Relaxed structures: ZrTi2TaGe2

In ZrTi2TaGe2, every Ta atom was replaced by V, Nb or Mo. Each began in the structure of ZrTi2TaGe2, and the atoms and the lattice relaxed within its symmetry.

ZrTi2TaGe2 (P4mm), relaxed in optPBE-vdW (VASP):
{"group": "P4mm", "cell": {"a": 3.741, "c": 7.44}, "sites": [["Ge", "1a", 0, 0, 0.6306], ["Ge", "1b", 0.5, 0.5, 0.1099], ["Ta", "1b", 0.5, 0.5, 0.7319], ["Ti", "2c", 0, 0.5, 0.3727], ["Zr", "1a", 0, 0, 0.0006]]}

ZrTi2TaGe2 (P4mm), relaxed in AM05 (Quantum ESPRESSO):
{"group": "P4mm", "cell": {"a": 3.684, "c": 7.345}, "sites": [["Ge", "1a", 0, 0, 0.6302], ["Ge", "1b", 0.5, 0.5, 0.1102], ["Ta", "1b", 0.5, 0.5, 0.7321], ["Ti", "2c", 0, 0.5, 0.3726], ["Zr", "1a", 0, 0, 0.0007]]}

ZrTi2VGe2 (P4mm), relaxed in PBEsol (our DFT code):
{"group": "P4mm", "cell": {"a": 3.658, "c": 7.267}, "sites": [["Ge", "1a", 0, 0, 0.6359], ["Ge", "1b", 0.5, 0.5, 0.1047], ["Ti", "2c", 0, 0.5, 0.3739], ["V", "1b", 0.5, 0.5, 0.7295], ["Zr", "1a", 0, 0, 0.0007]]}

ZrTi2VGe2 (P4mm), relaxed in optPBE-vdW (VASP):
{"group": "P4mm", "cell": {"a": 3.719, "c": 7.341}, "sites": [["Ge", "1a", 0, 0, 0.6366], ["Ge", "1b", 0.5, 0.5, 0.1041], ["Ti", "2c", 0, 0.5, 0.3743], ["V", "1b", 0.5, 0.5, 0.7274], ["Zr", "1a", 0, 0, 0.0018]]}

ZrTi2NbGe2 (P4mm), relaxed in PBEsol (our DFT code):
{"group": "P4mm", "cell": {"a": 3.693, "c": 7.37}, "sites": [["Ge", "1a", 0, 0, 0.6309], ["Ge", "1b", 0.5, 0.5, 0.11], ["Nb", "1b", 0.5, 0.5, 0.7318], ["Ti", "2c", 0, 0.5, 0.3723], ["Zr", "1a", 0, 0, 0.0013]]}

ZrTi2NbGe2 (P4mm), relaxed in optPBE-vdW (VASP):
{"group": "P4mm", "cell": {"a": 3.748, "c": 7.455}, "sites": [["Ge", "1a", 0, 0, 0.6313], ["Ge", "1b", 0.5, 0.5, 0.1097], ["Nb", "1b", 0.5, 0.5, 0.7311], ["Ti", "2c", 0, 0.5, 0.3725], ["Zr", "1a", 0, 0, 0.0015]]}

ZrTi2MoGe2 (P4mm), relaxed in optPBE-vdW (VASP):
{"group": "P4mm", "cell": {"a": 3.697, "c": 7.438}, "sites": [["Ge", "1a", 0, 0, 0.6324], ["Ge", "1b", 0.5, 0.5, 0.1084], ["Mo", "1b", 0.5, 0.5, 0.7334], ["Ti", "2c", 0, 0.5, 0.3723], ["Zr", "1a", 0, 0, 0.9998]]}

ZrTi2MoGe2 (P4mm), relaxed in AM05 (Quantum ESPRESSO):
{"group": "P4mm", "cell": {"a": 3.638, "c": 7.333}, "sites": [["Ge", "1a", 0, 0, 0.6321], ["Ge", "1b", 0.5, 0.5, 0.1085], ["Mo", "1b", 0.5, 0.5, 0.7337], ["Ti", "2c", 0, 0.5, 0.3722], ["Zr", "1a", 0, 0, 0.9997]]}
